Relaxed structures: ZrSnS3Se

In ZrSnS3Se, one Sn atom in 4 was replaced by Ga or In. All runs used one cell of 24 atoms, in which the atoms and the lattice relaxed.

ZrSnS3Se (Pmn21), relaxed in LDA (CP2K):
{"group": "Pmn2_1", "cell": {"a": 3.655, "b": 6.461, "c": 11.344}, "sites": [["S", "2a", 0, 0.0759, 0.3686], ["S", "2a", 0, 0.7267, 0.1128], ["S", "2a", 0, 0.7557, 0.6177], ["Se", "2a", 0, 0.3933, 0.8469], ["Sn", "2a", 0, 0.4209, 0.4759], ["Zr", "2a", 0, 0.0685, 0.0051]]}

Ga substituting for Sn in ZrSnS3Se (Pmn21), 1 in 4, relaxed in r2SCAN+D3(BJ) (our DFT code):
24
Lattice="7.2848 0 0 3.6424 -6.5475 -0.0064 -3.6424 -0.0106 -11.8776" pbc="T T T"
Zr 0 -6.082 -11.873
Zr 3.642 -6.069 -11.881
S 0 -1.759 -10.573
S 3.642 -1.764 -10.564
S 1.82 -4.925 -10.546
S 5.464 -4.925 -10.546
Se 1.721 -2.688 -7.612
Se 5.563 -2.688 -7.612
S 3.642 -6.053 -7.498
S 7.285 -6.131 -7.538
Ga 7.285 -4.136 -6.365
Sn 3.642 -3.833 -6.135
Zr 1.784 -0.475 -5.895
Zr 5.501 -0.475 -5.895
S 1.701 -4.738 -4.736
S 5.584 -4.738 -4.736
S 3.642 -1.656 -4.619
S 0 -1.403 -4.505
Se 3.642 -3.876 -1.738
Se 7.285 -3.863 -1.739
S 1.822 -0.489 -1.522
S 5.463 -0.489 -1.522
Sn 1.822 -2.724 -0.212
Sn 5.463 -2.724 -0.212

Ga substituting for Sn in ZrSnS3Se (Pmn21), 1 in 4, relaxed in rVV10 (our DFT code):
24
Lattice="7.4122 0 0 3.7061 -6.6888 -0.0207 -3.7061 -0.037 -11.6981" pbc="T T T"
Zr 0 -6.238 -11.618
Zr 3.706 -6.221 -11.63
S 0 -1.823 -10.39
S 3.706 -1.833 -10.378
S 1.852 -5.063 -10.342
S 5.56 -5.063 -10.342
Se 1.746 -2.719 -7.557
Se 5.666 -2.719 -7.557
S 7.412 -6.301 -7.457
S 3.706 -6.251 -7.422
Ga 7.412 -4.25 -6.33
Sn 3.706 -3.958 -6.117
Zr 1.819 -0.508 -5.763
Zr 5.593 -0.508 -5.763
S 1.736 -4.864 -4.656
S 5.676 -4.864 -4.656
S 3.706 -1.686 -4.513
S 0 -1.433 -4.375
Se 3.706 -4.03 -1.783
Se 7.412 -4.014 -1.787
S 1.854 -0.445 -1.508
S 5.558 -0.445 -1.508
Sn 1.854 -2.744 -0.294
Sn 5.559 -2.744 -0.294

Ga substituting for Sn in ZrSnS3Se (Pmn21), 1 in 4, relaxed in LDA (CP2K):
24
Lattice="7.2509 0 0 3.6254 -6.4913 -0.0019 -3.6254 -0.0032 -11.1285" pbc="T T T"
Zr 0 -6.025 -11.009
Zr 3.625 -6.016 -11.04
S 1.817 -4.843 -9.775
S 5.434 -4.843 -9.775
S 3.625 -1.757 -9.81
S 0 -1.744 -9.821
Se 1.725 -2.641 -7.214
Se 5.526 -2.641 -7.214
S 7.251 -6.072 -7.12
S 3.625 -6.044 -7.108
Ga 7.251 -4.047 -6.006
Sn 3.625 -3.801 -5.821
Zr 1.784 -0.457 -5.519
Zr 5.467 -0.457 -5.519
S 1.699 -4.687 -4.384
S 5.552 -4.687 -4.384
S 3.625 -1.626 -4.271
S 0 -1.407 -4.167
Se 3.625 -3.933 -1.713
Se 7.251 -3.911 -1.721
S 1.808 -0.45 -1.451
S 5.443 -0.45 -1.451
Sn 1.814 -2.697 -0.259
Sn 5.436 -2.697 -0.259

In substituting for Sn in ZrSnS3Se (Pmn21), 1 in 4, relaxed in r2SCAN+D3(BJ) (our DFT code):
24
Lattice="7.346 0 0 3.673 -6.5585 0.0108 -3.673 0.0189 -11.9144" pbc="T T T"
S 1.836 -4.914 -10.593
S 5.51 -4.914 -10.593
S 0 -1.732 -10.614
S 3.673 -1.734 -10.623
Se 1.857 -2.664 -7.693
Se 5.489 -2.664 -7.693
S 7.346 -6.103 -7.503
S 3.673 -6.044 -7.507
Sn 3.673 -3.825 -6.128
In 7.346 -3.83 -6.092
Zr 1.842 -0.439 -5.984
Zr 5.504 -0.439 -5.984
S 0 -1.578 -4.655
S 1.886 -4.826 -4.621
S 5.46 -4.826 -4.621
S 3.673 -1.604 -4.641
Se 3.673 -3.873 -1.727
Se 7.346 -3.877 -1.73
S 1.837 -0.499 -1.531
S 5.509 -0.499 -1.531
Sn 1.837 -2.731 -0.214
Sn 5.509 -2.731 -0.214
Zr 3.673 -6.081 0
Zr 7.346 -6.08 -0.002

In substituting for Sn in ZrSnS3Se (Pmn21), 1 in 4, relaxed in rVV10 (our DFT code):
24
Lattice="7.4666 0 0 3.7333 -6.7041 -0.0011 -3.7333 -0.002 -11.7321" pbc="T T T"
Zr 3.733 -6.21 -11.653
Zr 0 -6.21 -11.644
S 1.867 -5.058 -10.376
S 5.599 -5.058 -10.376
S 0 -1.794 -10.43
S 3.733 -1.802 -10.438
Se 1.857 -2.677 -7.64
Se 5.61 -2.677 -7.64
S 7.467 -6.305 -7.414
S 3.733 -6.234 -7.424
Sn 3.733 -3.973 -6.163
In 7.467 -3.96 -6.049
Zr 1.888 -0.477 -5.823
Zr 5.579 -0.477 -5.823
S 1.932 -4.938 -4.547
S 5.535 -4.938 -4.547
S 0 -1.635 -4.543
S 3.733 -1.611 -4.5
Se 3.733 -4.025 -1.767
Se 7.467 -4.033 -1.774
S 1.865 -0.45 -1.52
S 5.601 -0.45 -1.52
Sn 1.866 -2.74 -0.306
Sn 5.601 -2.74 -0.306

In substituting for Sn in ZrSnS3Se (Pmn21), 1 in 4, relaxed in LDA (CP2K):
24
Lattice="7.259 0 0 3.6295 -6.5013 -0.0129 -3.6295 -0.0233 -11.3131" pbc="T T T"
Zr 0 -6.036 -11.255
Zr 3.629 -6.039 -11.265
S 1.817 -4.886 -9.985
S 5.441 -4.886 -9.985
S 0 -1.75 -10.022
S 3.629 -1.758 -10.026
Se 1.79 -2.606 -7.398
Se 5.469 -2.606 -7.398
S 7.259 -6.158 -7.216
S 3.629 -6.024 -7.193
In 7.259 -3.893 -5.858
Sn 3.629 -3.818 -5.949
Zr 1.829 -0.475 -5.626
Zr 5.43 -0.475 -5.626
S 1.888 -4.795 -4.369
S 5.371 -4.795 -4.369
S 0 -1.64 -4.384
S 3.629 -1.579 -4.302
Se 3.629 -3.901 -1.733
Se 7.259 -3.905 -1.741
S 1.812 -0.45 -1.487
S 5.447 -0.45 -1.487
Sn 1.813 -2.687 -0.27
Sn 5.446 -2.687 -0.27
